Relaxed structures: In3Ga3As5Sb

Shear strain was applied to In3Ga3As5Sb between [001] and [010]. The strain is the decrease of the right angle between them, in hundredths of a radian. Indices refer to the conventional cell of the ordered crystal (Pm). On the tetragonal axes of the simpler crystal in which As and Sb aren't told apart, [001] is of the type <201> and [010] is of the type <100>. Only the atoms relaxed in the strained cells.

In3Ga3As5Sb (Pm), +0.75% shear strain between [001] and [010], relaxed in PBE (VASP):
12
Lattice="-0.0532 -0.0002 -7.4276 0.016 4.2757 0 10.4646 0.0392 -0.0086" pbc="T T T"
In 5.23 4.292 -7.409
As 7.869 0.031 -7.325
As 0.775 2.142 -6.282
Ga 8.689 2.169 -6.205
In 1.761 4.279 -5.049
As 4.393 0.019 -4.871
As 7.704 2.166 -3.84
Ga 5.178 2.157 -3.726
In 8.581 4.303 -2.491
Sb 0.91 0.008 -2.39
As 4.355 2.156 -1.307
Ga 1.836 2.146 -1.145

In3Ga3As5Sb (Pm), +1.5% shear strain between [001] and [010], relaxed in PBE (VASP):
12
Lattice="-0.0532 -0.0004 -7.4276 0.0321 4.2757 0 10.4646 0.0785 -0.0086" pbc="T T T"
In 5.245 4.309 -7.409
As 7.869 0.063 -7.325
As 0.784 2.145 -6.282
Ga 8.697 2.202 -6.205
In 1.777 4.281 -5.049
As 4.393 0.038 -4.871
As 7.712 2.193 -3.84
Ga 5.186 2.177 -3.726
In 8.597 4.329 -2.491
Sb 0.91 0.018 -2.39
As 4.363 2.173 -1.307
Ga 1.844 2.154 -1.145

In3Ga3As5Sb (Pm), +2.25% shear strain between [001] and [010], relaxed in PBE (VASP):
12
Lattice="-0.0532 -0.0007 -7.4276 0.0481 4.2757 0 10.4646 0.1177 -0.0086" pbc="T T T"
In 5.261 4.325 -7.409
As 7.869 0.095 -7.325
As 0.792 2.149 -6.282
Ga 8.705 2.234 -6.205
In 1.792 4.285 -5.049
As 4.393 0.058 -4.871
As 7.72 2.221 -3.84
Ga 5.194 2.197 -3.726
In 8.613 4.355 -2.491
Sb 0.91 0.025 -2.39
As 4.371 2.191 -1.307
Ga 1.851 2.161 -1.146
